Computed properties of SrRhGaO6 (P312)

SrRhGaO6 was modelled from SrIrGaO6 (P312) by replacing Ir by Rh.

Structure relaxed by r2SCAN in the program VASP. Relaxed separately: the machine-learned potential PET-OMat-S.

Computing times, on virtual CPUs of a shared Intel Xeon server
Method | k-points | One run
r2SCAN (VASP) | 7×7×6 | not given
rSCAN (VASP) | 7×7×6 | not given
OFR2 (VASP) | 7×7×6 | not given
HSE12s (VASP) | 4×4×3 | not given
HSE06 (VASP) | 6×6×6 | not given
PET-OMat-S | n/a | under 1 s on 1 CPU
PBEsol+DMFT (w2dynamics) | 8×8×6 | 9.9 min on 8 CPUs
One run is the wall time to compute the 9-atom cell from scratch, at fixed geometry with those k-points, plus any analysis of its bands, orbitals and charges, which differs between methods. HSE06 (VASP) takes its exact exchange from every second k-point along each axis. DMFT's k-points and times are for primitive cells, which can have fewer atoms, and one run covers its bands and all the iterations of its loop.

The crystal is trigonal (P312). Its primitive cell in POSCAR format:
SrRhGaO6
1.0
5.1312 0 0
-2.5656 4.4437 0
0 0 5.3787
O Ga Sr Rh
6 1 1 1
Direct
0.3821 0.0096 0.6988
0.9904 0.3725 0.6988
0.6275 0.6179 0.6988
0.9904 0.6179 0.3012
0.6275 0.0096 0.3012
0.3821 0.3725 0.3012
0.3333 0.6667 0.5
0 0 0
0.6667 0.3333 0.5

Sr has 6 O at 2.52 Å; Ga has 6 O at 1.97 Å; Rh has 6 O at 1.90 Å.

Property | r2SCAN | PET-OMat-S
Formation energy (eV/atom) | −1.441 | n/a
Volume per atom (Å³) | 13.63 | 14.05
Bulk modulus (GPa) | n/a | 82

It has no band gap in r2SCAN. Dynamical mean-field theory (PBEsol+DMFT in w2dynamics; U = 4.5 eV and J = 0.67 eV on Rh d; a static U of 8 eV on O p) describes the paramagnet at 600 K. Such results depend on U and J, and some true Mott insulators stay metals. The paramagnet is a semimetal, or has a gap too narrow to survive at this temperature. It has no large unscreened d moment.

At 0 K, PET-OMat-S finds no imaginary vibration in a supercell of 72 atoms.